Crystal record: CdSn3O4 (Pmm2)

The starting structure is that of SnO (P4/nmm), with 1/4 of the Sn replaced by Cd in one ordered arrangement.

Structure relaxed by r2SCAN+D3(BJ) in our DFT code. Also run on that structure: PBEsol (VASP). Relaxed separately: PBE+D3(BJ) (our DFT code).

Computing times, on virtual CPUs of a shared Intel Xeon (Granite Rapids) server
Method | k-points | One run
r2SCAN+D3(BJ) (our DFT code) | 9×5×8 | 2.4 min on 2 CPUs
r2SCAN+D3(BJ) (VASP) | 9×5×8 | not given
PBE+D3(BJ) (our DFT code) | 9×5×8 | 2.3 min on 1 CPU
r2SCAN (our DFT code) | 9×5×8 | 2.9 min on 1 CPU
One run is the wall time to compute the 8-atom cell from scratch, at fixed geometry with those k-points, plus any analysis of its bands, orbitals and charges, which differs between methods.

A machine-learned potential finds that this structure, once disturbed, distorts and gains at least 32 meV per atom. The density of states is a broadened average over interpolated bands, and can be 20% or more from the value at the Fermi level itself. The orbitals' densities at the program's own Fermi level add up to more than the r2SCAN+D3(BJ) density of states. Two such values in three are over 10% too low, and some by half.

The crystal is orthorhombic, Pmm2 (No. 25), with a = 3.744 Å, b = 7.693 Å, c = 4.663 Å. Its sites are O 1c (1/2, 0, 0.004), 2g (0, 0.260, 0.997), 1d (1/2, 1/2, 0.981); Cd 1a (0, 0, 0.252); Sn 2h (1/2, 0.242, 0.768), 1b (0, 1/2, 0.234).

Property | r2SCAN+D3(BJ) | PBE+D3(BJ) | PBEsol
Formation energy (eV/atom) | −1.290 | −1.190 | n/a
Volume per atom (Å³) | 16.79 | 17.17 | n/a
Density of states at E_F (states/eV per atom) | 0.04 | 0.07 | 0.10

It has no band gap in r2SCAN+D3(BJ). Local-orbital PBE+D3 in the program CP2K disagrees on the volume per atom, giving 18.59 Å³.